Relaxed structures: Zn2Sn2AsP2Sb

In Zn2Sn2AsP2Sb, every Sn atom was replaced by Si, Ge or Pb. Each began in the structure of Zn2Sn2AsP2Sb, and the atoms and the lattice relaxed within its symmetry.

Zn2Sn2AsP2Sb (P1), relaxed in PBEsol (VASP):
8
Lattice="0.0038 -5.8464 0.0004 -2.603 0.0013 5.2343 -6.5243 -2.9189 0.0084" pbc="T T T"
Sb -6.53 -4.255 0.023
Zn -2.066 -5.743 0.716
As -3.845 -1.549 1.185
Sn -5.888 -5.999 2.085
P -1.306 -4.607 2.629
Sn -3.266 -3.118 3.229
P -5.268 -4.473 4.037
Zn -7.025 -2.949 4.451

Zn2Si2AsP2Sb (P1), relaxed in PBEsol (VASP):
8
Lattice="0.016 -5.5788 0.0075 -2.4551 0.0005 5.0368 -6.0672 -2.7714 0.0514" pbc="T T T"
Sb -0.003 -1.487 0.015
Zn -1.902 -5.465 0.693
As -3.676 -1.479 1.345
Si -5.481 -5.704 2.075
P -7.288 -6.969 2.589
Si -3.059 -2.991 3.094
P -4.83 -4.271 3.734
Zn -6.564 -2.779 4.318

Zn2Ge2AsP2Sb (P1), relaxed in PBEsol (VASP):
8
Lattice="0.0131 -5.6493 0.0057 -2.4958 0.0007 5.0848 -6.2084 -2.8099 0.0319" pbc="T T T"
Sb -0.004 -1.443 0.015
Zn -1.953 -5.536 0.694
As -3.727 -1.494 1.29
Ge -5.608 -5.781 2.067
P -7.452 -7.13 2.591
Ge -3.115 -3.024 3.128
P -4.962 -4.32 3.815
Zn -6.701 -2.824 4.344

Zn2Pb2AsP2Sb (P1), relaxed in PBEsol (VASP):
8
Lattice="0.006 -5.9299 -0.001 -2.65 0.0036 5.299 -6.6692 -2.9583 -0.0062" pbc="T T T"
Sb -6.675 -4.217 0.017
Zn -2.13 -5.818 0.726
As -3.888 -1.58 1.124
Pb -6.012 -6.09 2.076
P -1.333 -4.754 2.661
Pb -3.323 -3.151 3.288
P -5.414 -4.538 4.142
Zn -7.156 -2.996 4.484

Zn2Ge2AsP2Sb (P1), held on the lattice of Zn2Sn2AsP2Sb, relaxed in r2SCAN (VASP):
8
Lattice="0.0018 -5.8744 0.0005 -2.6167 0.0003 5.2588 -6.5518 -2.9352 0.0124" pbc="T T T"
Sb -0.005 -1.53 0.01
Zn -2.045 -5.77 0.71
As -3.943 -1.555 1.348
Ge -5.916 -6.018 2.118
P -1.312 -4.46 2.641
Ge -3.288 -3.145 3.23
P -5.22 -4.494 3.914
Zn -7.078 -2.957 4.475

Zn2Ge2AsP2Sb (P1), held on the lattice of Zn2Sn2AsP2Sb, relaxed in PBEsol (VASP):
8
Lattice="0.003 -5.846 0.0016 -2.6027 -0.0001 5.2328 -6.5241 -2.9197 0.0088" pbc="T T T"
Sb -0.005 -1.509 0.011
Zn -2.042 -5.74 0.707
As -3.919 -1.547 1.326
Ge -5.891 -5.988 2.107
P -7.828 -7.372 2.637
Ge -3.269 -3.133 3.213
P -5.201 -4.472 3.906
Zn -7.041 -2.941 4.449
